Relaxed structures: Zr2Au

Films of Zr2Au with (101) faces were cut to different thicknesses. Each has the bulk's composition, and bare surfaces. The in-plane lattice was held at the bulk's, and all atoms relaxed.

The (101) surface of Zr2Au (I4/mmm), 6.3 Å film, relaxed in PBEsol (VASP):
6
Lattice="3.2657 0 0 -1.6329 5.9932 0 0 0 18.2836" pbc="T T F"
Zr 0 4.546 6.774
Au 0 1.013 7.367
Zr 1.633 3.013 8.765
Zr 0 5.664 9.519
Au 0 1.67 10.916
Zr 1.633 4.131 11.51

The (101) surface of Zr2Au (I4/mmm), 9.4 Å film, relaxed in PBEsol (VASP):
9
Lattice="3.2657 0 0 -1.6329 5.9932 0 0 0 21.4277" pbc="T T F"
Zr 0 4.624 6.704
Au 0 0.897 7.547
Zr 1.633 3.074 8.643
Zr 0 5.565 9.63
Au 0 1.789 10.714
Zr 1.633 4.005 11.798
Zr 1.633 0.504 12.784
Au 0 2.68 13.88
Zr 1.633 4.947 14.724

The (101) surface of Zr2Au (I4/mmm), 12.6 Å film, relaxed in PBEsol (VASP):
12
Lattice="3.2657 0 0 -1.6329 5.9932 0 0 0 24.5719" pbc="T T F"
Zr 0 4.596 6.716
Au 0 1.001 7.423
Zr 1.633 3.094 8.706
Zr 0 5.702 9.538
Au 0 1.699 10.902
Zr 1.633 4.083 11.668
Zr 1.633 0.389 12.903
Au 0 2.773 13.67
Zr 1.633 4.763 15.034
Zr 1.633 1.378 15.866
Au 0 3.471 17.148
Zr 1.633 5.869 17.855

The (101) surface of Zr2Au (I4/mmm), 15.7 Å film, relaxed in PBEsol (VASP):
15
Lattice="3.2657 0 0 -1.6329 5.9932 0 0 0 27.7161" pbc="T T F"
Zr 0 4.615 6.736
Au 0 0.995 7.457
Zr 1.633 3.093 8.701
Zr 0 5.674 9.574
Au 0 1.774 10.861
Zr 1.633 4.086 11.738
Zr 1.633 0.483 12.821
Au 0 2.683 13.858
Zr 1.633 4.884 14.895
Zr 1.633 1.281 15.978
Au 0 3.592 16.855
Zr 1.633 5.686 18.142
Zr 1.633 2.273 19.015
Au 0 4.371 20.259
Zr 0 0.752 20.98
